Relaxed structures: BiGaF6

Biaxial strain was applied to BiGaF6 in the (11-20) plane. Positive strain is tensile. The atoms and the rest of the lattice relaxed, so that the only stress is the imposed one.

BiGaF6 (R-3), relaxed in HSE06 (our DFT code):
{"group": "R-3", "cell": {"a": 5.64, "c": 14.39}, "sites": [["Bi", "3a", 0, 0, 0], ["F", "18f", 0.0327, 0.6032, 0.2428], ["Ga", "3b", 0, 0, 0.5]]}

BiGaF6 (R-3), relaxed in PBE0+SOC (our DFT code):
{"group": "R-3", "cell": {"a": 5.625, "c": 14.388}, "sites": [["Bi", "3a", 0, 0, 0], ["F", "18f", 0.033, 0.6064, 0.2428], ["Ga", "3b", 0, 0, 0.5]]}

BiGaF6 (R-3), -1% biaxial strain in the (11-20) plane, relaxed in HSE06 (our DFT code):
{"group": "P-1", "cell": {"a": 5.58, "b": 5.594, "c": 5.735, "alpha": 61.11, "beta": 60.92, "gamma": 60.51}, "sites": [["Bi", "1a", 0, 0, 0], ["F", "2i", 0.1742, 0.3735, 0.7296], ["F", "2i", 0.2806, 0.8208, 0.2685], ["F", "2i", 0.3713, 0.7255, 0.7272], ["Ga", "1h", 0.5, 0.5, 0.5]]}

BiGaF6 (R-3), -1% biaxial strain in the (11-20) plane, relaxed in PBEsol (our DFT code):
{"group": "P-1", "cell": {"a": 5.371, "b": 5.39, "c": 5.679, "alpha": 90.26, "beta": 118.21, "gamma": 119.41}, "sites": [["Bi", "1a", 0, 0, 0], ["F", "2i", 0.1268, 0.4066, 0.2697], ["F", "2i", 0.1331, 0.2775, 0.7281], ["F", "2i", 0.4478, 0.8515, 0.7311], ["Ga", "1g", 0, 0.5, 0.5]]}

BiGaF6 (R-3), -1% biaxial strain in the (11-20) plane, relaxed in r2SCAN (our DFT code):
{"group": "P-1", "cell": {"a": 5.214, "b": 5.248, "c": 5.654, "alpha": 90.33, "beta": 117.38, "gamma": 119.17}, "sites": [["Bi", "1a", 0, 0, 0], ["F", "2i", 0.1436, 0.4256, 0.2707], ["F", "2i", 0.1511, 0.28, 0.7269], ["F", "2i", 0.4424, 0.8649, 0.7295], ["Ga", "1g", 0, 0.5, 0.5]]}

BiGaF6 (R-3), -1% biaxial strain in the (11-20) plane, relaxed in PBE0+SOC (our DFT code):
{"group": "P-1", "cell": {"a": 5.573, "b": 5.585, "c": 5.734, "alpha": 61.12, "beta": 60.95, "gamma": 60.46}, "sites": [["Bi", "1a", 0, 0, 0], ["F", "2i", 0.1726, 0.3753, 0.7296], ["F", "2i", 0.2807, 0.8227, 0.2686], ["F", "2i", 0.3732, 0.7252, 0.7272], ["Ga", "1h", 0.5, 0.5, 0.5]]}

BiGaF6 (R-3), -1% biaxial strain in the (11-20) plane, relaxed in LDA (CP2K):
{"group": "P-1", "cell": {"a": 5.018, "b": 5.058, "c": 5.564, "alpha": 90.39, "beta": 116.7, "gamma": 118.97}, "sites": [["Bi", "1a", 0, 0, 0], ["F", "2i", 0.166, 0.4527, 0.2691], ["F", "2i", 0.1789, 0.2841, 0.7278], ["F", "2i", 0.4373, 0.8871, 0.7306], ["Ga", "1g", 0, 0.5, 0.5]]}

BiGaF6 (R-3), -0.5% biaxial strain in the (11-20) plane, relaxed in HSE06 (our DFT code):
{"group": "P-1", "cell": {"a": 5.605, "b": 5.612, "c": 5.764, "alpha": 61.02, "beta": 60.92, "gamma": 60.28}, "sites": [["Bi", "1a", 0, 0, 0], ["F", "2i", 0.1795, 0.368, 0.7289], ["F", "2i", 0.2782, 0.8179, 0.2701], ["F", "2i", 0.3668, 0.7249, 0.7278], ["Ga", "1h", 0.5, 0.5, 0.5]]}

BiGaF6 (R-3), -0.5% biaxial strain in the (11-20) plane, relaxed in PBEsol (our DFT code):
{"group": "P-1", "cell": {"a": 5.395, "b": 5.404, "c": 5.708, "alpha": 90.13, "beta": 118.2, "gamma": 119.71}, "sites": [["Bi", "1a", 0, 0, 0], ["F", "2i", 0.1236, 0.4027, 0.2705], ["F", "2i", 0.1302, 0.2779, 0.7284], ["F", "2i", 0.4492, 0.8503, 0.73], ["Ga", "1g", 0, 0.5, 0.5]]}

BiGaF6 (R-3), -0.5% biaxial strain in the (11-20) plane, relaxed in r2SCAN (our DFT code):
{"group": "P-1", "cell": {"a": 5.238, "b": 5.255, "c": 5.686, "alpha": 90.17, "beta": 117.39, "gamma": 119.58}, "sites": [["Bi", "1a", 0, 0, 0], ["F", "2i", 0.141, 0.4227, 0.2716], ["F", "2i", 0.1491, 0.2806, 0.7271], ["F", "2i", 0.4443, 0.8653, 0.7286], ["Ga", "1g", 0, 0.5, 0.5]]}

BiGaF6 (R-3), -0.5% biaxial strain in the (11-20) plane, relaxed in PBE0+SOC (our DFT code):
{"group": "P-1", "cell": {"a": 5.597, "b": 5.603, "c": 5.763, "alpha": 61.04, "beta": 60.96, "gamma": 60.22}, "sites": [["Bi", "1a", 0, 0, 0], ["F", "2i", 0.1778, 0.3699, 0.7289], ["F", "2i", 0.2782, 0.8198, 0.2701], ["F", "2i", 0.3688, 0.7247, 0.7277], ["Ga", "1h", 0.5, 0.5, 0.5]]}

BiGaF6 (R-3), -0.5% biaxial strain in the (11-20) plane, relaxed in LDA (CP2K):
{"group": "P-1", "cell": {"a": 5.042, "b": 5.059, "c": 5.597, "alpha": 90.19, "beta": 116.72, "gamma": 119.47}, "sites": [["Bi", "1a", 0, 0, 0], ["F", "2i", 0.1639, 0.4509, 0.27], ["F", "2i", 0.1778, 0.2849, 0.7279], ["F", "2i", 0.4397, 0.8888, 0.7301], ["Ga", "1g", 0, 0.5, 0.5]]}

BiGaF6 (R-3), +0.5% biaxial strain in the (11-20) plane, relaxed in HSE06 (our DFT code):
{"group": "P-1", "cell": {"a": 5.638, "b": 5.651, "c": 5.814, "alpha": 61.02, "beta": 61.08, "gamma": 60.11}, "sites": [["Bi", "1a", 0, 0, 0], ["F", "2i", 0.1913, 0.7258, 0.7273], ["F", "2i", 0.273, 0.6421, 0.2736], ["F", "2i", 0.3569, 0.1902, 0.7296], ["Ga", "1h", 0.5, 0.5, 0.5]]}

BiGaF6 (R-3), +0.5% biaxial strain in the (11-20) plane, relaxed in PBEsol (our DFT code):
{"group": "P-1", "cell": {"a": 5.415, "b": 5.435, "c": 5.752, "alpha": 61.97, "beta": 62.07, "gamma": 60.2}, "sites": [["Bi", "1a", 0, 0, 0], ["F", "2i", 0.1553, 0.7224, 0.7282], ["F", "2i", 0.2758, 0.6044, 0.2726], ["F", "2i", 0.3951, 0.1546, 0.7292], ["Ga", "1h", 0.5, 0.5, 0.5]]}

BiGaF6 (R-3), +0.5% biaxial strain in the (11-20) plane, relaxed in r2SCAN (our DFT code):
{"group": "P-1", "cell": {"a": 5.25, "b": 5.272, "c": 5.728, "alpha": 62.82, "beta": 62.96, "gamma": 60.29}, "sites": [["Bi", "1a", 0, 0, 0], ["F", "2i", 0.1374, 0.7193, 0.7267], ["F", "2i", 0.2787, 0.582, 0.2735], ["F", "2i", 0.4173, 0.1367, 0.7277], ["Ga", "1h", 0.5, 0.5, 0.5]]}

BiGaF6 (R-3), +0.5% biaxial strain in the (11-20) plane, relaxed in PBE0+SOC (our DFT code):
{"group": "P-1", "cell": {"a": 5.624, "b": 5.641, "c": 5.81, "alpha": 61.08, "beta": 61.16, "gamma": 60.16}, "sites": [["Bi", "1a", 0, 0, 0], ["F", "2i", 0.1894, 0.7254, 0.7275], ["F", "2i", 0.2728, 0.6399, 0.2738], ["F", "2i", 0.3592, 0.1882, 0.7295], ["Ga", "1h", 0.5, 0.5, 0.5]]}

BiGaF6 (R-3), +0.5% biaxial strain in the (11-20) plane, relaxed in LDA (CP2K):
{"group": "P-1", "cell": {"a": 5.039, "b": 5.067, "c": 5.63, "alpha": 63.59, "beta": 63.81, "gamma": 60.4}, "sites": [["Bi", "1a", 0, 0, 0], ["F", "2i", 0.112, 0.7139, 0.7275], ["F", "2i", 0.2836, 0.5518, 0.2719], ["F", "2i", 0.447, 0.1115, 0.7299], ["Ga", "1h", 0.5, 0.5, 0.5]]}

BiGaF6 (R-3), +1% biaxial strain in the (11-20) plane, relaxed in HSE06 (our DFT code):
{"group": "P-1", "cell": {"a": 5.642, "b": 5.672, "c": 5.834, "alpha": 61.11, "beta": 61.23, "gamma": 60.24}, "sites": [["Bi", "1a", 0, 0, 0], ["F", "2i", 0.1979, 0.7269, 0.7266], ["F", "2i", 0.27, 0.6468, 0.2757], ["F", "2i", 0.3516, 0.1955, 0.7308], ["Ga", "1h", 0.5, 0.5, 0.5]]}

BiGaF6 (R-3), +1% biaxial strain in the (11-20) plane, relaxed in PBEsol (our DFT code):
{"group": "P-1", "cell": {"a": 5.412, "b": 5.451, "c": 5.768, "alpha": 62.12, "beta": 62.31, "gamma": 60.39}, "sites": [["Bi", "1a", 0, 0, 0], ["F", "2i", 0.1597, 0.7233, 0.7276], ["F", "2i", 0.2731, 0.6073, 0.2741], ["F", "2i", 0.3917, 0.1581, 0.7297], ["Ga", "1h", 0.5, 0.5, 0.5]]}

BiGaF6 (R-3), +1% biaxial strain in the (11-20) plane, relaxed in r2SCAN (our DFT code):
{"group": "P-1", "cell": {"a": 5.237, "b": 5.283, "c": 5.737, "alpha": 63.04, "beta": 63.33, "gamma": 60.58}, "sites": [["Bi", "1a", 0, 0, 0], ["F", "2i", 0.1411, 0.7199, 0.726], ["F", "2i", 0.2757, 0.5837, 0.2748], ["F", "2i", 0.4149, 0.1395, 0.7282], ["Ga", "1h", 0.5, 0.5, 0.5]]}

BiGaF6 (R-3), +1% biaxial strain in the (11-20) plane, relaxed in PBE0+SOC (our DFT code):
{"group": "P-1", "cell": {"a": 5.628, "b": 5.662, "c": 5.829, "alpha": 61.18, "beta": 61.32, "gamma": 60.29}, "sites": [["Bi", "1a", 0, 0, 0], ["F", "2i", 0.1958, 0.7264, 0.7268], ["F", "2i", 0.2699, 0.6444, 0.2759], ["F", "2i", 0.3541, 0.1933, 0.7306], ["Ga", "1h", 0.5, 0.5, 0.5]]}

BiGaF6 (R-3), +1% biaxial strain in the (11-20) plane, relaxed in LDA (CP2K):
{"group": "P-1", "cell": {"a": 5.016, "b": 5.073, "c": 5.635, "alpha": 63.88, "beta": 64.29, "gamma": 60.79}, "sites": [["Bi", "1a", 0, 0, 0], ["F", "2i", 0.1155, 0.7139, 0.727], ["F", "2i", 0.2795, 0.553, 0.2734], ["F", "2i", 0.4459, 0.1134, 0.7304], ["Ga", "1h", 0.5, 0.5, 0.5]]}

BiGaF6 (R-3), +1% biaxial strain in the (11-20) plane, other dimensions held, relaxed in HSE06 (our DFT code):
{"group": "P-1", "cell": {"a": 5.629, "b": 5.671, "c": 5.838, "alpha": 61.09, "beta": 61.17, "gamma": 60.25}, "sites": [["Bi", "1a", 0, 0, 0], ["F", "2i", 0.1962, 0.7247, 0.7288], ["F", "2i", 0.2692, 0.6463, 0.2766], ["F", "2i", 0.3542, 0.1933, 0.7295], ["Ga", "1h", 0.5, 0.5, 0.5]]}

BiGaF6 (R-3), +1% biaxial strain in the (11-20) plane, other dimensions held, relaxed in PBEsol (our DFT code):
{"group": "P-1", "cell": {"a": 5.419, "b": 5.46, "c": 5.782, "alpha": 61.98, "beta": 62.06, "gamma": 60.25}, "sites": [["Bi", "1a", 0, 0, 0], ["F", "2i", 0.1596, 0.7222, 0.7292], ["F", "2i", 0.2726, 0.6089, 0.2748], ["F", "2i", 0.3921, 0.1579, 0.7288], ["Ga", "1h", 0.5, 0.5, 0.5]]}

BiGaF6 (R-3), +1% biaxial strain in the (11-20) plane, other dimensions held, relaxed in r2SCAN (our DFT code) (doubtful: it relaxed to a cell whose proportions differ from the given one's by over 8%):
{"group": "P-1", "cell": {"a": 5.261, "b": 5.301, "c": 5.763, "alpha": 62.76, "beta": 62.84, "gamma": 60.25}, "sites": [["Bi", "1a", 0, 0, 0], ["F", "2i", 0.1412, 0.7194, 0.7277], ["F", "2i", 0.276, 0.587, 0.2753], ["F", "2i", 0.4141, 0.1401, 0.727], ["Ga", "1h", 0.5, 0.5, 0.5]]}

BiGaF6 (R-3), +1% biaxial strain in the (11-20) plane, other dimensions held, relaxed in PBE0+SOC (our DFT code):
{"group": "P-1", "cell": {"a": 5.622, "b": 5.664, "c": 5.836, "alpha": 61.13, "beta": 61.2, "gamma": 60.25}, "sites": [["Bi", "1a", 0, 0, 0], ["F", "2i", 0.1952, 0.7245, 0.7289], ["F", "2i", 0.2688, 0.6449, 0.277], ["F", "2i", 0.3557, 0.192, 0.7296], ["Ga", "1h", 0.5, 0.5, 0.5]]}

BiGaF6 (R-3), +1% biaxial strain in the (11-20) plane, other dimensions held, relaxed in LDA (CP2K) (doubtful: it relaxed to a cell whose proportions differ from the given one's by over 8%):
{"group": "P-1", "cell": {"a": 5.062, "b": 5.1, "c": 5.673, "alpha": 63.43, "beta": 63.5, "gamma": 60.25}, "sites": [["Bi", "1a", 0, 0, 0], ["F", "2i", 0.1152, 0.7139, 0.7292], ["F", "2i", 0.2815, 0.5574, 0.2736], ["F", "2i", 0.4441, 0.1144, 0.7282], ["Ga", "1h", 0.5, 0.5, 0.5]]}
